Relaxed structures: BaIr8P4

Films of BaIr8P4 with (110) faces were cut to different thicknesses. Each has the bulk's composition, and bare surfaces. Indices refer to the conventional cell of the ordered crystal (I4/m). The in-plane lattice was held at the bulk's, and all atoms relaxed.

BaIr8P4 (I4/m), relaxed in PBEsol:
{"group": "I4/m", "cell": {"a": 10.352, "c": 3.936}, "sites": [["Ba", "2a", 0, 0, 0], ["Ir", "8h", 0.0139, 0.3657, 0], ["Ir", "8h", 0.1611, 0.2486, 0.5], ["P", "8h", 0.0602, 0.7376, 0.5]]}

The (110) surface of BaIr8P4 (I4/m), 7.3 Å film, relaxed in r2SCAN:
13
Lattice="7.6074 -0.005 0 -1.0283 3.8245 0 0 0 18.998" pbc="T T F"
Ir 0.518 0.139 6.736
Ir 4.318 1.161 6.933
Ir 1.762 2.524 6.884
P 4.932 3.377 6.977
P 2.331 0.627 8.021
Ir 3.589 3.016 8.861
Ba -0.514 1.912 9.499
Ir 2.99 0.804 10.137
P 4.248 3.193 10.977
P 1.647 0.443 12.02
Ir 4.817 1.295 12.114
Ir 2.261 2.658 12.065
Ir 6.061 3.68 12.262

The (110) surface of BaIr8P4 (I4/m), 7.3 Å film, relaxed in PBEsol:
13
Lattice="7.5798 0 0 -1.0221 3.8012 0 0 0 18.998" pbc="T T F"
Ir 0.519 0.139 6.754
Ir 4.285 1.152 6.926
Ir 1.743 2.507 6.891
P 4.917 3.36 6.97
P 2.323 0.625 8.054
Ir 3.569 2.998 8.839
Ba -0.511 1.901 9.499
Ir 2.989 0.804 10.159
P 4.235 3.177 10.944
P 1.641 0.441 12.028
Ir 4.814 1.295 12.107
Ir 2.273 2.649 12.072
Ir 6.039 3.662 12.244

The (110) surface of BaIr8P4 (I4/m), 14.6 Å film, relaxed in r2SCAN:
26
Lattice="7.6074 -0.005 0 -1.0283 3.8245 0 0 0 26.318" pbc="T T F"
Ir 0.523 0.141 6.732
Ir 4.336 1.166 6.936
Ir 1.788 2.531 6.878
P 4.938 3.378 6.96
P 2.35 0.632 7.991
Ir 3.614 3.022 8.872
Ba 7.042 1.894 9.426
Ir 2.919 0.785 10.131
P 4.306 3.208 10.975
P 1.446 0.389 11.842
Ir 2.188 2.639 12.07
Ir 4.617 1.241 12.282
Ir 5.976 3.657 12.488
Ir 0.089 2.074 13.83
Ir 2.476 0.666 14.036
Ir 3.876 3.093 14.248
P 5.647 1.518 14.476
P 1.759 2.524 15.343
Ir 4.174 1.122 16.187
Ba 0.051 0.014 16.892
Ir 2.451 2.709 17.446
P 4.743 1.275 18.327
Ir 2.757 0.741 19.382
P 1.127 2.354 19.358
Ir 4.277 3.2 19.44
Ir 6.571 1.767 19.586

The (110) surface of BaIr8P4 (I4/m), 14.6 Å film, relaxed in PBEsol:
26
Lattice="7.5798 0 0 -1.0221 3.8012 0 0 0 26.318" pbc="T T F"
Ir 0.526 0.141 6.76
Ir 4.312 1.159 6.945
Ir 1.777 2.516 6.894
P 4.927 3.363 6.97
P 2.344 0.63 8.029
Ir 3.596 3.005 8.867
Ba 7.012 1.885 9.435
Ir 2.916 0.784 10.156
P 4.291 3.192 10.965
P 1.427 0.384 11.847
Ir 2.185 2.625 12.08
Ir 4.593 1.235 12.288
Ir 5.943 3.636 12.497
Ir 0.104 2.066 13.821
Ir 2.475 0.666 14.03
Ir 3.862 3.076 14.238
P 5.642 1.517 14.471
P 1.756 2.51 15.353
Ir 4.153 1.117 16.162
Ba 0.057 0.015 16.883
Ir 2.451 2.697 17.451
P 4.725 1.27 18.289
P 1.12 2.339 19.348
Ir 2.757 0.741 19.373
Ir 4.27 3.186 19.424
Ir 6.543 1.759 19.558

The (110) surface of BaIr8P4 (I4/m), 22.0 Å film, relaxed in r2SCAN:
39
Lattice="7.6074 -0.005 0 -1.0283 3.8245 0 0 0 33.638" pbc="T T F"
Ir 0.518 0.139 6.722
Ir 4.331 1.164 6.922
Ir 1.782 2.53 6.869
P 4.933 3.377 6.949
P 2.347 0.631 7.981
Ir 3.611 3.021 8.859
Ba 7.042 1.894 9.418
Ir 2.92 0.785 10.119
P 4.304 3.208 10.962
P 1.449 0.39 11.836
Ir 2.187 2.639 12.057
Ir 4.621 1.242 12.264
Ir 5.976 3.657 12.474
Ir 0.095 2.076 13.815
Ir 2.493 0.67 14.029
Ir 3.889 3.096 14.243
P 5.649 1.519 14.453
P 1.775 2.528 15.319
Ir 4.197 1.128 16.19
Ba 0 0 16.819
Ir 2.382 2.691 17.448
P 4.804 1.292 18.319
P 0.93 2.301 19.185
Ir 2.69 0.723 19.395
Ir 4.086 3.149 19.609
Ir 6.484 1.743 19.823
Ir 0.603 0.162 21.164
Ir 1.958 2.577 21.374
Ir 4.392 1.181 21.581
P 5.13 3.43 21.802
P 2.275 0.612 22.676
Ir 3.659 3.034 23.519
Ba -0.463 1.926 24.22
Ir 2.968 0.798 24.779
P 4.232 3.188 25.658
P 1.646 0.443 26.689
Ir 2.248 2.655 26.716
Ir 4.797 1.29 26.769
Ir 6.061 3.68 26.916

The (110) surface of BaIr8P4 (I4/m), 22.0 Å film, relaxed in PBEsol:
39
Lattice="7.5798 0 0 -1.0221 3.8012 0 0 0 33.638" pbc="T T F"
Ir 0.522 0.14 6.76
Ir 4.307 1.158 6.942
Ir 1.771 2.514 6.896
P 4.923 3.362 6.97
P 2.341 0.629 8.03
Ir 3.594 3.004 8.866
Ba 7.01 1.885 9.44
Ir 2.918 0.784 10.156
P 4.29 3.192 10.965
P 1.431 0.385 11.852
Ir 2.186 2.626 12.081
Ir 4.599 1.237 12.283
Ir 5.946 3.637 12.495
Ir 0.108 2.067 13.817
Ir 2.492 0.67 14.035
Ir 3.875 3.08 14.246
P 5.643 1.517 14.463
P 1.769 2.514 15.336
Ir 4.176 1.123 16.181
Ba 0 0 16.819
Ir 2.382 2.679 17.457
P 4.789 1.288 18.302
P 0.915 2.284 19.175
Ir 2.683 0.721 19.392
Ir 4.066 3.131 19.603
Ir 6.45 1.734 19.821
Ir 0.612 0.165 21.143
Ir 1.959 2.565 21.355
Ir 4.372 1.175 21.557
P 5.126 3.416 21.786
P 2.267 0.61 22.674
Ir 3.64 3.017 23.482
Ba -0.452 1.916 24.198
Ir 2.964 0.797 24.772
P 4.217 3.172 25.608
P 1.635 0.44 26.668
Ir 4.786 1.287 26.742
Ir 2.251 2.643 26.696
Ir 6.036 3.661 26.878
